Relaxed structures: In3AlN4

Biaxial strain was applied to In3AlN4 in the (001) plane. Positive strain is tensile. Indices refer to the conventional cell of the ordered crystal (Pc). The atoms and the rest of the lattice relaxed, so that the only stress is the imposed one.

In3AlN4 (Pc), -1% biaxial strain in the (001) plane, relaxed in r2SCAN (VASP):
{"group": "Pc", "cell": {"a": 5.498, "b": 6.822, "c": 5.965, "beta": 90.1}, "sites": [["Al", "2a", 0.9984, 0.1187, 0.8316], ["In", "2a", 0.0026, 0.3647, 0.3349], ["In", "2a", 0.4988, 0.1162, 0.1577], ["In", "2a", 0.5002, 0.3686, 0.6739], ["N", "2a", 0.1029, 0.0977, 0.1435], ["N", "2a", 0.1074, 0.3533, 0.69], ["N", "2a", 0.6115, 0.3703, 0.3339], ["N", "2a", 0.6582, 0.1222, 0.8346]]}

In3AlN4 (Pc), -1% biaxial strain in the (001) plane, relaxed in PBEsol (Quantum ESPRESSO):
{"group": "Pc", "cell": {"a": 5.482, "b": 6.791, "c": 5.949, "beta": 90.1}, "sites": [["Al", "2a", 0.9989, 0.119, 0.832], ["In", "2a", 0.0024, 0.365, 0.3349], ["In", "2a", 0.4984, 0.1166, 0.1582], ["In", "2a", 0.5, 0.369, 0.6732], ["N", "2a", 0.1037, 0.0991, 0.1445], ["N", "2a", 0.108, 0.3547, 0.6883], ["N", "2a", 0.6123, 0.3705, 0.334], ["N", "2a", 0.6564, 0.1224, 0.8349]]}

In3AlN4 (Pc), +1% biaxial strain in the (001) plane, relaxed in r2SCAN (VASP):
{"group": "Pc", "cell": {"a": 5.609, "b": 6.96, "c": 5.866, "beta": 90.1}, "sites": [["Al", "2a", 0.9976, 0.1186, 0.8315], ["In", "2a", 0.4976, 0.1163, 0.1602], ["In", "2a", 0.498, 0.3682, 0.6758], ["In", "2a", 0.9996, 0.3654, 0.3325], ["N", "2a", 0.1048, 0.098, 0.1467], ["N", "2a", 0.1092, 0.3526, 0.6927], ["N", "2a", 0.6133, 0.3711, 0.3296], ["N", "2a", 0.66, 0.1226, 0.831]]}

In3AlN4 (Pc), +1% biaxial strain in the (001) plane, relaxed in PBEsol (Quantum ESPRESSO):
{"group": "Pc", "cell": {"a": 5.593, "b": 6.928, "c": 5.848, "beta": 90.09}, "sites": [["Al", "2a", 0.9979, 0.1189, 0.8318], ["In", "2a", 0.4971, 0.1167, 0.1606], ["In", "2a", 0.4977, 0.3686, 0.6752], ["In", "2a", 0.9994, 0.3657, 0.3324], ["N", "2a", 0.1058, 0.0995, 0.1479], ["N", "2a", 0.1098, 0.3541, 0.6913], ["N", "2a", 0.6141, 0.3712, 0.3297], ["N", "2a", 0.6582, 0.1227, 0.8312]]}

In3AlN4 (Pc), +2% biaxial strain in the (001) plane, relaxed in r2SCAN (VASP):
{"group": "Pc", "cell": {"a": 5.665, "b": 7.028, "c": 5.82, "beta": 90.1}, "sites": [["Al", "2a", 0.9973, 0.1185, 0.8315], ["In", "2a", 0.4971, 0.3681, 0.6767], ["In", "2a", 0.4972, 0.1164, 0.1613], ["In", "2a", 0.9982, 0.3656, 0.3315], ["N", "2a", 0.1055, 0.0981, 0.1482], ["N", "2a", 0.1099, 0.3524, 0.6942], ["N", "2a", 0.614, 0.3714, 0.3275], ["N", "2a", 0.6608, 0.1227, 0.8292]]}

In3AlN4 (Pc), +2% biaxial strain in the (001) plane, relaxed in PBEsol (Quantum ESPRESSO):
{"group": "Pc", "cell": {"a": 5.649, "b": 6.996, "c": 5.801, "beta": 90.09}, "sites": [["Al", "2a", 0.9975, 0.1189, 0.8317], ["In", "2a", 0.4967, 0.1168, 0.1617], ["In", "2a", 0.4967, 0.3685, 0.6761], ["In", "2a", 0.9981, 0.366, 0.3314], ["N", "2a", 0.1066, 0.0996, 0.1495], ["N", "2a", 0.1106, 0.3538, 0.6927], ["N", "2a", 0.6149, 0.3716, 0.3276], ["N", "2a", 0.659, 0.1229, 0.8293]]}

In3AlN4 (Pc), +2% biaxial strain in the (001) plane, other dimensions held, relaxed in r2SCAN (VASP):
{"group": "Pc", "cell": {"a": 5.665, "b": 7.028, "c": 5.915, "beta": 90.1}, "sites": [["Al", "2a", 0.9973, 0.1185, 0.8314], ["In", "2a", 0.4981, 0.3682, 0.6756], ["In", "2a", 0.4984, 0.1166, 0.1604], ["In", "2a", 0.999, 0.3658, 0.3328], ["N", "2a", 0.1048, 0.0983, 0.1469], ["N", "2a", 0.1095, 0.3523, 0.6925], ["N", "2a", 0.6133, 0.3714, 0.3296], ["N", "2a", 0.6597, 0.1226, 0.8308]]}

In3AlN4 (Pc), +2% biaxial strain in the (001) plane, other dimensions held, relaxed in PBEsol (Quantum ESPRESSO):
{"group": "Pc", "cell": {"a": 5.649, "b": 6.996, "c": 5.898, "beta": 90.09}, "sites": [["Al", "2a", 0.9976, 0.1189, 0.8317], ["In", "2a", 0.4978, 0.3686, 0.675], ["In", "2a", 0.4979, 0.117, 0.1607], ["In", "2a", 0.9989, 0.3662, 0.3328], ["N", "2a", 0.1058, 0.0997, 0.148], ["N", "2a", 0.1101, 0.3537, 0.691], ["N", "2a", 0.6141, 0.3716, 0.3297], ["N", "2a", 0.6579, 0.1227, 0.831]]}
